Relaxed structures: Pt3AuZn4

In Pt3AuZn4, every Zn atom was replaced by Ga or Cd. Each began in the structure of Pt3AuZn4, and the atoms and the lattice relaxed within its symmetry.

Pt3AuZn4 (P4/mmm), relaxed in BEEF-vdW (VASP):
{"group": "P4/mmm", "cell": {"a": 2.926, "c": 14.352}, "sites": [["Au", "1b", 0, 0, 0.5], ["Pt", "1a", 0, 0, 0], ["Pt", "2g", 0, 0, 0.2445], ["Zn", "2h", 0.5, 0.5, 0.1215], ["Zn", "2h", 0.5, 0.5, 0.364]]}

Pt3AuGa4 (P4/mmm), unstable to distortion according to a learned potential, relaxed in PBEsol (VASP):
{"group": "P4/mmm", "cell": {"a": 3.192, "c": 11.924}, "sites": [["Au", "1b", 0, 0, 0.5], ["Ga", "2h", 0.5, 0.5, 0.1216], ["Ga", "2h", 0.5, 0.5, 0.3638], ["Pt", "1a", 0, 0, 0], ["Pt", "2g", 0, 0, 0.2406]]}

Pt3AuGa4 (P4/mmm), unstable to distortion according to a learned potential, relaxed in BEEF-vdW (VASP):
{"group": "P4/mmm", "cell": {"a": 3.234, "c": 12.406}, "sites": [["Au", "1b", 0, 0, 0.5], ["Ga", "2h", 0.5, 0.5, 0.1205], ["Ga", "2h", 0.5, 0.5, 0.3608], ["Pt", "1a", 0, 0, 0], ["Pt", "2g", 0, 0, 0.239]]}

Pt3AuCd4 (P4/mmm), relaxed in PBEsol (VASP):
{"group": "P4/mmm", "cell": {"a": 2.955, "c": 15.666}, "sites": [["Au", "1b", 0, 0, 0.5], ["Cd", "2h", 0.5, 0.5, 0.1224], ["Cd", "2h", 0.5, 0.5, 0.367], ["Pt", "1a", 0, 0, 0], ["Pt", "2g", 0, 0, 0.2456]]}

Pt3AuCd4 (P4/mmm), relaxed in BEEF-vdW (VASP):
{"group": "P4/mmm", "cell": {"a": 3.059, "c": 15.861}, "sites": [["Au", "1b", 0, 0, 0.5], ["Cd", "2h", 0.5, 0.5, 0.1219], ["Cd", "2h", 0.5, 0.5, 0.3655], ["Pt", "1a", 0, 0, 0], ["Pt", "2g", 0, 0, 0.2448]]}

Pt3AuCd4 (P4/mmm), held on the lattice of Pt3AuZn4, relaxed in r2SCAN (VASP):
{"group": "P4/mmm", "cell": {"a": 2.872, "c": 14.145}, "sites": [["Au", "1b", 0, 0, 0.5], ["Cd", "2h", 0.5, 0.5, 0.1237], ["Cd", "2h", 0.5, 0.5, 0.3712], ["Pt", "1a", 0, 0, 0], ["Pt", "2g", 0, 0, 0.2477]]}

Pt3AuCd4 (P4/mmm), held on the lattice of Pt3AuZn4, relaxed in PBEsol (VASP):
{"group": "P4/mmm", "cell": {"a": 2.847, "c": 14.144}, "sites": [["Au", "1b", 0, 0, 0.5], ["Cd", "2h", 0.5, 0.5, 0.1237], ["Cd", "2h", 0.5, 0.5, 0.3714], ["Pt", "1a", 0, 0, 0], ["Pt", "2g", 0, 0, 0.2478]]}

Pt3AuCd4 (P4/mmm), held on the lattice of Pt3AuZn4, relaxed in BEEF-vdW (VASP):
{"group": "P4/mmm", "cell": {"a": 2.926, "c": 14.353}, "sites": [["Au", "1b", 0, 0, 0.5], ["Cd", "2h", 0.5, 0.5, 0.1236], ["Cd", "2h", 0.5, 0.5, 0.3708], ["Pt", "1a", 0, 0, 0], ["Pt", "2g", 0, 0, 0.2475]]}
